Orthorhombic Ba2Bi2LiAgS2Se4 from first principles

Ba2Bi2LiAgS2Se4 was built from BaScCuSSe2 (Cmcm) by replacing Cu by Li, then replacing Sc by Bi, then replacing 50% of the Li by Ag in an ordered pattern.

Method
r2SCAN: meta-GGA DFT (VASP), gave the structure
HSE06: hybrid DFT (VASP), at the r2SCAN geometry
PBEsol: plane-wave DFT (VASP), relaxed for itself
PET-OMAD-S+D3(BJ): machine-learned potential, relaxed for itself

Computing times, on virtual CPUs of a shared Intel Xeon server
Method | k-points | One run
r2SCAN (VASP) | 7×7×3 | not given
r2SCAN (GPAW) | 7×7×3 | 8.1 min on 8 CPUs
PBEsol (VASP) | 7×7×3 | not given
SCAN (VASP) | 7×7×3 | not given
v2-sregTM (VASP) | 7×7×3 | not given
HSE06 (VASP) | 4×4×2 | not given
PET-OMAD-S+D3(BJ) | n/a | under 1 s on 1 CPU
One run is the wall time to compute the 12-atom cell from scratch, at fixed geometry with those k-points, plus any analysis of its bands, orbitals and charges, which differs between methods.

Spin-orbit coupling is left out of the properties listed below, though the crystal holds Bi. The formation energy's elemental references include the S8 molecule.

Properties
Property | r2SCAN | HSE06 | PBEsol | PET-OMAD-S+D3(BJ)
Band gap (eV) | 1.70 | 1.99 | 1.34 | n/a
Formation energy (eV/atom) | −1.225 | n/a | −1.080 | −1.130
Volume per atom (Å³) | 26.68 | n/a | 25.55 | 24.39
Bulk modulus (GPa) | n/a | n/a | n/a | 53
Harmonic-mean electron mass (m_e) | 0.352 | n/a | 0.306 | n/a
Harmonic-mean hole mass (m_e) | 0.41 | n/a | 0.36 | n/a

In r2SCAN the gap is indirect; the conduction edge is mainly Bi p.

Stability
At 0 K, PET-OMAD-S+D3(BJ) finds no imaginary vibration in a supercell of 48 atoms.

Structure
The crystal is orthorhombic, Amm2 (No. 38), with a = 10.654 Å, b = 4.295 Å, c = 13.993 Å. Its sites are S 2b (1/2, 0, 0.9242), 2a (0, 0, 0.0652); Bi 4c (0.2495, 0, 0.9993); Ag 2b (1/2, 0, 0.5299); Li 2a (0, 0, 0.4725); Se 4c (0.1910, 0, 0.3620), 4c (0.2990, 0, 0.6440); Ba 2b (1/2, 0, 0.2593), 2a (0, 0, 0.7384).